Relaxed structures: Mg2Ni2Ga3

In Mg2Ni2Ga3, every Ni atom was replaced by Co, Cu, Rh or Pd. Each began in the structure of Mg2Ni2Ga3, and the atoms and the lattice relaxed within its symmetry.

Mg2Cu2Ga3 (C2/m), relaxed in PBEsol (VASP):
{"group": "C2/m", "cell": {"a": 9.415, "b": 4.021, "c": 6.576, "beta": 116.03}, "sites": [["Cu", "4i", 0.1304, 0.5, 0.2], ["Ga", "2a", 0, 0, 0], ["Ga", "4i", 0.1236, 0, 0.4497], ["Mg", "4i", 0.1519, 0.5, 0.788]]}

Mg2Pd2Ga3 (C2/m), relaxed in PBEsol (VASP):
{"group": "C2/m", "cell": {"a": 9.293, "b": 4.078, "c": 6.655, "beta": 111.06}, "sites": [["Ga", "2a", 0, 0, 0], ["Ga", "4i", 0.1295, 0, 0.4551], ["Mg", "4i", 0.1552, 0.5, 0.7889], ["Pd", "4i", 0.1314, 0.5, 0.2029]]}

Mg2Pd2Ga3 (C2/m), held on the lattice of Mg2Ni2Ga3, relaxed in r2SCAN (VASP):
{"group": "C2/m", "cell": {"a": 9.192, "b": 3.891, "c": 6.495, "beta": 113.73}, "sites": [["Ga", "2a", 0, 0, 0], ["Ga", "4i", 0.1208, 0, 0.4502], ["Mg", "4i", 0.1495, 0.5, 0.7846], ["Pd", "4i", 0.1383, 0.5, 0.2049]]}

Mg2Pd2Ga3 (C2/m), held on the lattice of Mg2Ni2Ga3, relaxed in PBEsol (VASP):
{"group": "C2/m", "cell": {"a": 9.181, "b": 3.878, "c": 6.495, "beta": 113.7}, "sites": [["Ga", "2a", 0, 0, 0], ["Ga", "4i", 0.1207, 0, 0.45], ["Mg", "4i", 0.1496, 0.5, 0.7852], ["Pd", "4i", 0.1383, 0.5, 0.2051]]}
